Relaxed structures: Ir4Ni

In Ir4Ni, one Ir atom in 24 was replaced by Mn or Cu. All runs used one cell of 30 atoms, in which the atoms and the lattice relaxed.

Ir4Ni (C2/m), relaxed in PBEsol:
{"group": "C2/m", "cell": {"a": 8.435, "b": 3.768, "c": 5.963, "beta": 134.98}, "sites": [["Ir", "4i", 0.1015, 0.5, 0.8028], ["Ir", "4i", 0.2012, 0, 0.5997], ["Ni", "2a", 0, 0, 0]]}

Ir4Ni (C2/m), relaxed in r2SCAN:
{"group": "C2/m", "cell": {"a": 8.465, "b": 3.782, "c": 5.984, "beta": 134.98}, "sites": [["Ir", "4i", 0.1017, 0.5, 0.803], ["Ir", "4i", 0.2012, 0, 0.5995], ["Ni", "2a", 0, 0, 0]]}

Mn substituting for Ir in Ir4Ni (C2/m), 1 in 24, spin-polarized, relaxed in PBEsol:
30
Lattice="-2.9695 2.9754 5.6389 2.9695 -2.9754 5.6389 5.9577 5.9694 0" pbc="T T T"
Ir 0.624 1.77 1.875
Ni 2.977 2.976 1.873
Ir 5.347 4.185 1.883
Ni 0.004 0.004 3.759
Ir 2.375 1.204 3.763
Ir -1.195 2.386 3.765
Ir 4.745 2.38 3.759
Ir 1.178 3.596 3.782
Ir 7.151 3.591 3.761
Ir 3.581 4.77 3.766
Ir 1.79 -0.604 5.639
Ir 4.202 0.568 5.639
Ir 0.58 1.781 5.639
Ir 6.559 1.801 5.639
Ni -2.936 2.982 5.639
Ni 2.963 2.985 5.639
Mn -0.57 4.193 5.639
Ir 5.35 4.189 5.639
Ir 1.758 5.367 5.639
Ir 4.187 6.575 5.639
Ni 0.004 0.004 7.518
Ir 2.375 1.204 7.515
Ir -1.195 2.386 7.513
Ir 4.745 2.38 7.519
Ir 1.178 3.596 7.496
Ir 7.151 3.591 7.517
Ir 3.581 4.77 7.512
Ir 0.624 1.77 9.403
Ni 2.977 2.976 9.405
Ir 5.347 4.185 9.395

Mn substituting for Ir in Ir4Ni (C2/m), 1 in 24, spin-polarized, relaxed in r2SCAN (doubtful):
30
Lattice="-2.9887 2.9931 5.6693 2.9887 -2.9931 5.6693 5.9887 5.9975 0" pbc="T T T"
Ir 0.616 1.778 1.899
Ni 2.998 2.992 1.883
Ir 5.374 4.208 1.892
Ni 0.005 0.003 3.782
Ir 2.386 1.208 3.777
Ir -1.204 2.395 3.78
Ir 4.768 2.391 3.778
Ir 1.203 3.611 3.791
Ir 7.185 3.604 3.787
Ir 3.602 4.797 3.784
Ir 1.809 -0.617 5.669
Ir 4.207 0.596 5.669
Ir 0.59 1.762 5.669
Ir 6.591 1.798 5.669
Ni -2.957 2.994 5.669
Ni 2.971 3.01 5.669
Mn -0.589 4.22 5.669
Ir 5.375 4.21 5.669
Ir 1.78 5.4 5.669
Ir 4.212 6.611 5.669
Ir 1.203 3.611 7.547
Ni 0.005 0.003 7.557
Ir 2.386 1.208 7.562
Ir -1.204 2.395 7.558
Ir 4.768 2.391 7.56
Ir 7.185 3.604 7.551
Ir 3.602 4.797 7.554
Ir 0.616 1.778 9.44
Ir 5.374 4.208 9.447
Ni 2.998 2.992 9.455

Cu substituting for Ir in Ir4Ni (C2/m), 1 in 24, relaxed in PBEsol:
30
Lattice="-2.972 2.9749 5.6379 2.972 -2.9749 5.6379 5.9607 5.9666 0" pbc="T T T"
Ir 0.608 1.764 1.887
Ni 2.974 2.976 1.878
Ir 5.348 4.189 1.881
Ni 0.001 0.001 3.76
Ir 2.379 1.201 3.755
Ir -1.186 2.378 3.754
Ir 4.748 2.383 3.756
Ir 1.208 3.584 3.764
Ir 7.151 3.596 3.76
Ir 3.583 4.771 3.761
Ir 1.795 -0.604 5.638
Ir 4.185 0.602 5.638
Ir 0.586 1.754 5.638
Ir 6.562 1.799 5.638
Ni -2.935 2.981 5.638
Ni 2.965 2.985 5.638
Cu -0.589 4.193 5.638
Ir 5.351 4.187 5.638
Ir 1.775 5.367 5.638
Ir 4.173 6.574 5.638
Ni 0.001 0.001 7.516
Ir 2.379 1.201 7.521
Ir -1.186 2.378 7.522
Ir 4.748 2.383 7.52
Ir 1.208 3.584 7.512
Ir 7.151 3.596 7.516
Ir 3.583 4.771 7.515
Ir 0.608 1.764 9.389
Ni 2.974 2.976 9.398
Ir 5.348 4.189 9.395

Cu substituting for Ir in Ir4Ni (C2/m), 1 in 24, relaxed in r2SCAN:
30
Lattice="-2.9824 2.9861 5.6582 2.9824 -2.9861 5.6582 5.9826 5.9901 0" pbc="T T T"
Ir 0.61 1.77 1.896
Ni 2.984 2.985 1.88
Ir 5.365 4.206 1.887
Ni 0.002 0.001 3.773
Ir 2.387 1.205 3.767
Ir -1.19 2.387 3.768
Ir 4.762 2.392 3.769
Ir 1.216 3.598 3.777
Ir 7.177 3.611 3.775
Ir 3.598 4.792 3.775
Ir 1.804 -0.608 5.658
Ir 4.2 0.607 5.658
Ir 0.589 1.756 5.658
Ir 6.586 1.806 5.658
Ni -2.938 2.994 5.658
Ni 2.974 2.999 5.658
Cu -0.591 4.21 5.658
Ir 5.369 4.204 5.658
Ir 1.779 5.389 5.658
Ir 4.19 6.601 5.658
Ni 0.002 0.001 7.543
Ir 2.387 1.205 7.55
Ir -1.19 2.387 7.548
Ir 4.762 2.392 7.547
Ir 1.216 3.598 7.539
Ir 7.177 3.611 7.542
Ir 3.598 4.792 7.542
Ir 0.61 1.77 9.421
Ni 2.984 2.985 9.436
Ir 5.365 4.206 9.429
